Relaxed structures: CaHgBr2

In CaHgBr2, every Hg atom was replaced by Zn or Cd. Each began in the structure of CaHgBr2, and the atoms and the lattice relaxed within its symmetry.

CaHgBr2 (R-3m), relaxed in r2SCAN (our DFT code):
{"group": "R-3m", "cell": {"a": 4.202, "c": 32.956}, "sites": [["Br", "6c", 0, 0, 0.3813], ["Ca", "3a", 0, 0, 0], ["Hg", "3b", 0, 0, 0.5]]}

CaHgBr2 (R-3m), relaxed in LDA (our DFT code):
{"group": "R-3m", "cell": {"a": 4.017, "c": 30.451}, "sites": [["Br", "6c", 0, 0, 0.3859], ["Ca", "3a", 0, 0, 0], ["Hg", "3b", 0, 0, 0.5]]}

CaHgBr2 (R-3m), relaxed in r2SCAN+rVV10 (VASP):
{"group": "R-3m", "cell": {"a": 4.142, "c": 31.83}, "sites": [["Br", "6c", 0, 0, 0.3838], ["Ca", "3a", 0, 0, 0], ["Hg", "3b", 0, 0, 0.5]]}

CaHgBr2 (R-3m), relaxed in MS-PBEl (VASP) (doubtful: it relaxed to a cell whose proportions differ from the given one's by over 8%):
{"group": "R-3m", "cell": {"a": 4.344, "c": 38.458}, "sites": [["Br", "6c", 0, 0, 0.3739], ["Ca", "3a", 0, 0, 0], ["Hg", "3b", 0, 0, 0.5]]}

CaHgBr2 (R-3m), relaxed in WC (SIESTA):
{"group": "R-3m", "cell": {"a": 4.021, "c": 31.175}, "sites": [["Br", "6c", 0, 0, 0.3863], ["Ca", "3a", 0, 0, 0], ["Hg", "3b", 0, 0, 0.5]]}

CaZnBr2 (R-3m), unstable to distortion according to a learned potential, relaxed in r2SCAN (our DFT code) (doubtful: two programs disagree under PBEsol):
{"group": "R-3m", "cell": {"a": 4.207, "c": 33.084}, "sites": [["Br", "6c", 0, 0, 0.381], ["Ca", "3a", 0, 0, 0], ["Zn", "3b", 0, 0, 0.5]]}

CaZnBr2 (R-3m), unstable to distortion according to a learned potential, relaxed in PBEsol (VASP) (doubtful: two programs disagree under PBEsol):
{"group": "R-3m", "cell": {"a": 4.135, "c": 31.63}, "sites": [["Br", "6c", 0, 0, 0.3836], ["Ca", "3a", 0, 0, 0], ["Zn", "3b", 0, 0, 0.5]]}

CaZnBr2 (R-3m), unstable to distortion according to a learned potential, relaxed in r2SCAN+rVV10 (VASP):
{"group": "R-3m", "cell": {"a": 4.153, "c": 31.612}, "sites": [["Br", "6c", 0, 0, 0.384], ["Ca", "3a", 0, 0, 0], ["Zn", "3b", 0, 0, 0.5]]}

CaZnBr2 (R-3m), unstable to distortion according to a learned potential, relaxed in MS-PBEl (VASP) (doubtful: it relaxed to a cell whose proportions differ from the given one's by over 8%):
{"group": "R-3m", "cell": {"a": 4.315, "c": 37.667}, "sites": [["Br", "6c", 0, 0, 0.3751], ["Ca", "3a", 0, 0, 0], ["Zn", "3b", 0, 0, 0.5]]}

CaZnBr2 (R-3m), unstable to distortion according to a learned potential, relaxed in HSE06 (our DFT code):
{"group": "R-3m", "cell": {"a": 4.252, "c": 35.107}, "sites": [["Br", "6c", 0, 0, 0.3777], ["Ca", "3a", 0, 0, 0], ["Zn", "3b", 0, 0, 0.5]]}

CaZnBr2 (R-3m), unstable to distortion according to a learned potential, relaxed in WC (SIESTA):
{"group": "R-3m", "cell": {"a": 4.061, "c": 30.358}, "sites": [["Br", "6c", 0, 0, 0.3872], ["Ca", "3a", 0, 0, 0], ["Zn", "3b", 0, 0, 0.5]]}

CaCdBr2 (R-3m), unstable to distortion according to a learned potential, relaxed in r2SCAN (our DFT code) (doubtful: two programs disagree under PBEsol):
{"group": "R-3m", "cell": {"a": 4.183, "c": 33.292}, "sites": [["Br", "6c", 0, 0, 0.3811], ["Ca", "3a", 0, 0, 0], ["Cd", "3b", 0, 0, 0.5]]}

CaCdBr2 (R-3m), unstable to distortion according to a learned potential, relaxed in PBEsol (VASP) (doubtful: two programs disagree under PBEsol):
{"group": "R-3m", "cell": {"a": 4.108, "c": 32.285}, "sites": [["Br", "6c", 0, 0, 0.383], ["Ca", "3a", 0, 0, 0], ["Cd", "3b", 0, 0, 0.5]]}

CaCdBr2 (R-3m), unstable to distortion according to a learned potential, relaxed in LDA (our DFT code):
{"group": "R-3m", "cell": {"a": 3.993, "c": 30.611}, "sites": [["Br", "6c", 0, 0, 0.386], ["Ca", "3a", 0, 0, 0], ["Cd", "3b", 0, 0, 0.5]]}

CaCdBr2 (R-3m), unstable to distortion according to a learned potential, relaxed in r2SCAN+rVV10 (VASP):
{"group": "R-3m", "cell": {"a": 4.116, "c": 31.942}, "sites": [["Br", "6c", 0, 0, 0.384], ["Ca", "3a", 0, 0, 0], ["Cd", "3b", 0, 0, 0.5]]}

CaCdBr2 (R-3m), unstable to distortion according to a learned potential, relaxed in MS-PBEl (VASP) (doubtful: it relaxed to a cell whose proportions differ from the given one's by over 8%):
{"group": "R-3m", "cell": {"a": 4.309, "c": 37.843}, "sites": [["Br", "6c", 0, 0, 0.375], ["Ca", "3a", 0, 0, 0], ["Cd", "3b", 0, 0, 0.5]]}

CaCdBr2 (R-3m), unstable to distortion according to a learned potential, relaxed in HSE06 (our DFT code):
{"group": "R-3m", "cell": {"a": 4.237, "c": 35.869}, "sites": [["Br", "6c", 0, 0, 0.377], ["Ca", "3a", 0, 0, 0], ["Cd", "3b", 0, 0, 0.5]]}

CaCdBr2 (R-3m), unstable to distortion according to a learned potential, relaxed in WC (SIESTA):
{"group": "R-3m", "cell": {"a": 4.061, "c": 31.431}, "sites": [["Br", "6c", 0, 0, 0.3853], ["Ca", "3a", 0, 0, 0], ["Cd", "3b", 0, 0, 0.5]]}

CaZnBr2 (R-3m), held on the lattice of CaHgBr2, relaxed in r2SCAN (our DFT code):
{"group": "R-3m", "cell": {"a": 4.201, "c": 32.932}, "sites": [["Br", "6c", 0, 0, 0.3813], ["Ca", "3a", 0, 0, 0], ["Zn", "3b", 0, 0, 0.5]]}

CaZnBr2 (R-3m), held on the lattice of CaHgBr2, relaxed in PBEsol (VASP):
{"group": "R-3m", "cell": {"a": 4.151, "c": 32.453}, "sites": [["Br", "6c", 0, 0, 0.3821], ["Ca", "3a", 0, 0, 0], ["Zn", "3b", 0, 0, 0.5]]}

CaZnBr2 (R-3m), held on the lattice of CaHgBr2, relaxed in r2SCAN+rVV10 (VASP):
{"group": "R-3m", "cell": {"a": 4.142, "c": 31.829}, "sites": [["Br", "6c", 0, 0, 0.3838], ["Ca", "3a", 0, 0, 0], ["Zn", "3b", 0, 0, 0.5]]}

CaZnBr2 (R-3m), held on the lattice of CaHgBr2, relaxed in MS-PBEl (VASP) (doubtful: it relaxed to a cell whose proportions differ from the given one's by over 8%):
{"group": "R-3m", "cell": {"a": 4.343, "c": 38.45}, "sites": [["Br", "6c", 0, 0, 0.3739], ["Ca", "3a", 0, 0, 0], ["Zn", "3b", 0, 0, 0.5]]}

CaZnBr2 (R-3m), held on the lattice of CaHgBr2, relaxed in HSE06 (our DFT code):
{"group": "R-3m", "cell": {"a": 4.265, "c": 35.32}, "sites": [["Br", "6c", 0, 0, 0.3773], ["Ca", "3a", 0, 0, 0], ["Zn", "3b", 0, 0, 0.5]]}

CaZnBr2 (R-3m), held on the lattice of CaHgBr2, relaxed in WC (SIESTA):
{"group": "R-3m", "cell": {"a": 4.021, "c": 31.174}, "sites": [["Br", "6c", 0, 0, 0.3866], ["Ca", "3a", 0, 0, 0], ["Zn", "3b", 0, 0, 0.5]]}
